Relaxed structures: Ti4InN2S

In Ti4InN2S, one In atom in 4 was replaced by Cd or Tl. All runs used one cell of 32 atoms, in which the atoms and the lattice relaxed.

Ti4InN2S (P-6m2), relaxed in r2SCAN+D3(BJ)-ATM:
{"group": "P-6m2", "cell": {"a": 3.121, "c": 12.433}, "sites": [["In", "1a", 0, 0, 0], ["N", "2i", "2/3", "1/3", 0.2739], ["S", "1d", "1/3", "2/3", 0.5], ["Ti", "2g", 0, 0, 0.365], ["Ti", "2h", "1/3", "2/3", 0.1907]]}

Cd substituting for In in Ti4InN2S (P-6m2), 1 in 4, relaxed in r2SCAN:
{"group": "P-6m2", "cell": {"a": 6.256, "c": 12.496}, "sites": [["Cd", "1c", "1/3", "2/3", 0], ["In", "3j", 0.3328, 0.1664, 0], ["N", "2i", "2/3", "1/3", 0.2735], ["N", "6n", 0.1663, 0.3326, 0.2742], ["S", "1b", 0, 0, 0.5], ["S", "3k", 0.0001, 0.5, 0.5], ["Ti", "2g", 0, 0, 0.1913], ["Ti", "2h", "1/3", "2/3", 0.3649], ["Ti", "6n", 0.0008, 0.5004, 0.192], ["Ti", "6n", 0.3335, 0.1668, 0.3653]]}

Cd substituting for In in Ti4InN2S (P-6m2), 1 in 4, relaxed in PBEsol:
{"group": "P-6m2", "cell": {"a": 6.194, "c": 12.421}, "sites": [["Cd", "1c", "1/3", "2/3", 0], ["In", "3j", 0.3327, 0.1663, 0], ["N", "2i", "2/3", "1/3", 0.2733], ["N", "6n", 0.1664, 0.3328, 0.2739], ["S", "1b", 0, 0, 0.5], ["S", "3k", 0.0001, 0.5001, 0.5], ["Ti", "2g", 0, 0, 0.1912], ["Ti", "2h", "1/3", "2/3", 0.3653], ["Ti", "6n", 0.0005, 0.5003, 0.1918], ["Ti", "6n", 0.3335, 0.1667, 0.3657]]}

Cd substituting for In in Ti4InN2S (P-6m2), 1 in 4, relaxed in r2SCAN+D3(BJ)-ATM:
{"group": "P-6m2", "cell": {"a": 6.232, "c": 12.46}, "sites": [["Cd", "1c", "1/3", "2/3", 0], ["In", "3j", 0.3328, 0.1664, 0], ["N", "2i", "2/3", "1/3", 0.2734], ["N", "6n", 0.1663, 0.3326, 0.274], ["S", "1b", 0, 0, 0.5], ["S", "3k", 0.0001, 0.5001, 0.5], ["Ti", "2g", 0, 0, 0.1908], ["Ti", "2h", "1/3", "2/3", 0.365], ["Ti", "6n", 0.0007, 0.5004, 0.1915], ["Ti", "6n", 0.3335, 0.1668, 0.3654]]}

Cd substituting for In in Ti4InN2S (P-6m2), 1 in 4, relaxed in HSE06:
{"group": "P-6m2", "cell": {"a": 6.221, "c": 12.447}, "sites": [["Cd", "1c", "1/3", "2/3", 0], ["In", "3j", 0.3327, 0.1663, 0], ["N", "2i", "2/3", "1/3", 0.2736], ["N", "6n", 0.1662, 0.3325, 0.2743], ["S", "1b", 0, 0, 0.5], ["S", "3k", 0.0001, 0.5001, 0.5], ["Ti", "2g", 0, 0, 0.1924], ["Ti", "2h", "1/3", "2/3", 0.3649], ["Ti", "6n", 0.0008, 0.5004, 0.1933], ["Ti", "6n", 0.3336, 0.1668, 0.3654]]}

Tl substituting for In in Ti4InN2S (P-6m2), 1 in 4, relaxed in r2SCAN:
{"group": "P-6m2", "cell": {"a": 6.279, "c": 12.452}, "sites": [["In", "3j", 0.3331, 0.1666, 0], ["N", "2i", "2/3", "1/3", 0.2742], ["N", "6n", 0.1667, 0.3334, 0.274], ["S", "1b", 0, 0, 0.5], ["S", "3k", 0, 0.5, 0.5], ["Ti", "2g", 0, 0, 0.1914], ["Ti", "2h", "1/3", "2/3", 0.3646], ["Ti", "6n", 0.3331, 0.1665, 0.3647], ["Ti", "6n", 0.5004, 0.0008, 0.1917], ["Tl", "1c", "1/3", "2/3", 0]]}

Tl substituting for In in Ti4InN2S (P-6m2), 1 in 4, relaxed in PBEsol:
{"group": "P-6m2", "cell": {"a": 6.213, "c": 12.389}, "sites": [["In", "3j", 0.3331, 0.1665, 0], ["N", "2i", "2/3", "1/3", 0.274], ["N", "6n", 0.1667, 0.3333, 0.2737], ["S", "1b", 0, 0, 0.5], ["S", "3k", 0, 0.5, 0.5], ["Ti", "2g", 0, 0, 0.1912], ["Ti", "2h", "1/3", "2/3", 0.3652], ["Ti", "6n", 0.3331, 0.1666, 0.3654], ["Ti", "6n", 0.5003, 0.0007, 0.1915], ["Tl", "1c", "1/3", "2/3", 0]]}

Tl substituting for In in Ti4InN2S (P-6m2), 1 in 4, relaxed in r2SCAN+D3(BJ)-ATM:
{"group": "P-6m2", "cell": {"a": 6.255, "c": 12.42}, "sites": [["In", "3j", 0.3331, 0.1666, 0], ["N", "2i", "2/3", "1/3", 0.2742], ["N", "6n", 0.1667, 0.3333, 0.2739], ["S", "1b", 0, 0, 0.5], ["S", "3k", 0.0001, 0.5, 0.5], ["Ti", "2g", 0, 0, 0.1909], ["Ti", "2h", "1/3", "2/3", 0.3648], ["Ti", "6n", 0.3331, 0.1665, 0.365], ["Ti", "6n", 0.5004, 0.0008, 0.1913], ["Tl", "1c", "1/3", "2/3", 0]]}

Tl substituting for In in Ti4InN2S (P-6m2), 1 in 4, relaxed in HSE06:
{"group": "P-6m2", "cell": {"a": 6.249, "c": 12.382}, "sites": [["In", "3j", 0.3329, 0.1665, 0], ["N", "2i", "2/3", "1/3", 0.2744], ["N", "6n", "1/6", 0.3333, 0.2741], ["S", "1b", 0, 0, 0.5], ["S", "3k", 0.0001, 0.5, 0.5], ["Ti", "2g", 0, 0, 0.1926], ["Ti", "2h", "1/3", "2/3", 0.3641], ["Ti", "6n", 0.333, 0.1665, 0.3644], ["Ti", "6n", 0.5004, 0.0007, 0.1929], ["Tl", "1c", "1/3", "2/3", 0]]}
